Zr2Zn3Al2Sn (F222)

This crystal was modelled from Zr2Zn3Al3 (Pmmm) by replacing 33.3% of the Al by Sn in an ordered pattern.

Method
r2SCAN: meta-GGA DFT (VASP), gave the structure
SevenNet-l3i5: machine-learned potential, relaxed for itself

Computing times, on virtual CPUs of a shared Intel Xeon server
Method | k-points | One run
r2SCAN (VASP) | 5×5×5 | 3.5 min on 8 CPUs
OFR2 (VASP) | 5×5×5 | 2 min on 6 CPUs
SevenNet-l3i5 | n/a | under 1 s on 1 CPU
One run is the wall time to compute the 16-atom cell from scratch, at fixed geometry with those k-points, plus any analysis of its bands, orbitals and charges, which differs between methods.

The density of states is a broadened average over interpolated bands, and can be 20% or more from the value at the Fermi level itself.

Structure
{"space_group": "F222 (No. 22)", "abc_angstrom": [8.233, 8.27, 16.387], "angles": [90, 90, 90], "sites": [["Sn", "4b", 0, 0, 0.5], ["Al", "4a", 0, 0, 0], ["Al", "8g", 0, 0, 0.2509], ["Sn", "4c", 0.25, 0.25, 0.25], ["Al", "4d", 0.25, 0.25, 0.75], ["Zn", "8h", 0.25, 0.25, 0.0017], ["Zn", "16k", 0.0058, 0.2561, 0.6236], ["Zr", "16k", 0.2511, 0.0022, 0.6257]]}

Stability
At 0 K, SevenNet-l3i5 finds no imaginary vibration in a supercell of 64 atoms. Its r2SCAN energy of mixing from Zr2Zn3Al3 and Zr2Zn3Sn3 in the Pmmm structure is −25 meV/atom.

Properties
Property | Method and value
Formation energy (eV/atom) | r2SCAN gives −0.424, SevenNet-l3i5 gives −0.408
Volume per atom (Å³) | r2SCAN gives 17.43, SevenNet-l3i5 gives 17.74
Bulk modulus (GPa) | SevenNet-l3i5 gives 93
Density of states within 0.4 eV of E_F (states/eV per atom) | r2SCAN gives 0.24

It has no band gap in r2SCAN, and the states at the Fermi level are mainly Zr d.